Crystal record: Mn3Fe3Si2 (P-6m2)

This crystal was built from Mn3Fe3Sn2 (P-6m2; itself made from Mn3Sn by substitution) by replacing Sn by Si.

Structure relaxed by PBEsol in the program GPAW. Also run on that structure: r2SCAN (VASP). Relaxed separately: the machine-learned potential PET-OMat-S and LDA (VASP).

Computing times, on virtual CPUs of a shared server
Method | k-points | One run
PBEsol (GPAW) | 8×8×9 | 90 s on 8 CPUs
LDA (VASP) | 8×8×9 | not given
r2SCAN (VASP) | 8×8×9 | not given
PET-OMat-S | n/a | under 1 s on 1 CPU
One run is the wall time to compute the 8-atom cell from scratch, at fixed geometry with those k-points, plus any analysis of its bands, orbitals and charges, which differs between methods.

The density of states is a broadened average over interpolated bands, and can be 20% or more from the value at the Fermi level itself. The formation energy's elemental references include antiferromagnetic fcc Mn. The spins were started parallel, and another order may lie lower.

The crystal is hexagonal (P-6m2). Its primitive cell in extended XYZ format, in Å:
8
Lattice="4.97 0 0 -2.485 4.3041 0 0 0 4.0523" pbc="T T T"
Mn 2.485 2.892 2.026
Mn 1.223 0.706 2.026
Mn 3.747 0.706 2.026
Fe 0 1.433 0
Fe 1.244 3.587 0
Fe -1.244 3.587 0
Si 2.485 1.435 0
Si 0 2.869 2.026

Property | Method and value
Formation energy (eV/atom) | PBEsol gives −0.276, PET-OMat-S gives −0.251
Spin moment per atom (μB) | PBEsol gives 0.99, r2SCAN gives 1.56, LDA gives 0.70
Volume per atom (Å³) | PBEsol gives 10.84, PET-OMat-S gives 11.26
Bulk modulus (GPa) | PET-OMat-S gives 165
Density of states at E_F (states/eV per atom) | PBEsol gives 1.00, r2SCAN gives 0.83, LDA gives 1.53

It has no band gap in PBEsol, and the states at the Fermi level are mainly Fe d and Mn d.

At 0 K, PET-OMat-S finds no imaginary vibration in a supercell of 64 atoms.